Computed properties of SnTiO3 (P21/m)

This crystal was built from PbTiO3 (P21/m) by replacing Pb by Sn.

Method
r2SCAN: meta-GGA DFT (our DFT code), gave the structure
HSE06: hybrid DFT (VASP), at the r2SCAN geometry

Computing times, on virtual CPUs of a shared AMD EPYC server
Method | k-points | One run
r2SCAN (our DFT code) | 4×7×4 | 44 s on 1 CPU
r2SCAN+rVV10 (our DFT code) | 4×7×4 | 22 s on 1 CPU
TASK (VASP) | 4×7×4 | not given
CAM-B3LYP (VASP) | 3×4×2 | not given
HSE06 (VASP) | 3×4×2 | not given
One run is the wall time to compute the 10-atom cell from scratch, at fixed geometry with those k-points, plus any analysis of its bands, orbitals and charges, which differs between methods.

For the thermal conductivity, force constants were fitted to randomly displaced supercells, with k-meshes of their own, for the phonons' Boltzmann equation with three-phonon, four-phonon and isotope scattering. The crystal is perfect, ordered and at its 0 K volume, and conduction and scattering by electrons are left out. With r2SCAN or PBEsol, half of about 90 measured crystals came within a fifth and nine in ten within a factor of 2, not counting the softest and most anharmonic, for which no value is given. Heat that tunnels between modes is added, by Wigner's formula.

Structure
The crystal is monoclinic (P21/m). Its primitive cell in JSON:
{"lattice_angstrom": [[6.2591, 0.0, -0.1286], [0.0, 3.6703, 0.0], [-2.3213, 0.0, 6.3612]], "species": ["O", "O", "O", "O", "O", "O", "Ti", "Ti", "Sn", "Sn"], "fractional": [[0.1977, 0.75, 0.6128], [0.8023, 0.25, 0.3872], [0.4504, 0.75, 0.0981], [0.5496, 0.25, 0.9019], [0.6918, 0.75, 0.6786], [0.3082, 0.25, 0.3214], [0.4798, 0.75, 0.8078], [0.5202, 0.25, 0.1922], [0.0906, 0.75, 0.2813], [0.9094, 0.25, 0.7187]]}

Stability
At 0 K, r2SCAN finds no imaginary vibration at the zone centre, though the machine-learned potential PET-MAD-S 1.6 finds it unstable, with imaginary vibration at the zone centre (down to 27i cm⁻¹).

Properties
Band gap (eV): r2SCAN gives 2.33, HSE06 gives 3.18
Formation energy (eV/atom): r2SCAN gives −2.501
Volume per atom (Å³): r2SCAN gives 14.50
Mean lattice thermal conductivity at 300 K (W/(m K)): r2SCAN gives 4.06

In r2SCAN the gap is indirect; the valence edge is mainly O p and Sn s; the conduction edge is mainly Ti d. In VASP, PBEsol gives a mean lattice thermal conductivity at 300 K of 3.39 W/(m K) (while in our DFT code it gives 3.10 W/(m K)). CAM-B3LYP typically makes a semiconductor's gap 2.5 eV too wide. The hybrid CAM-B3LYP in the program VASP disagrees on the band gap, giving 6.20 eV.

Experiment
A sample of this composition has been made, with a cell that fits R-3 (Diehl, 2020).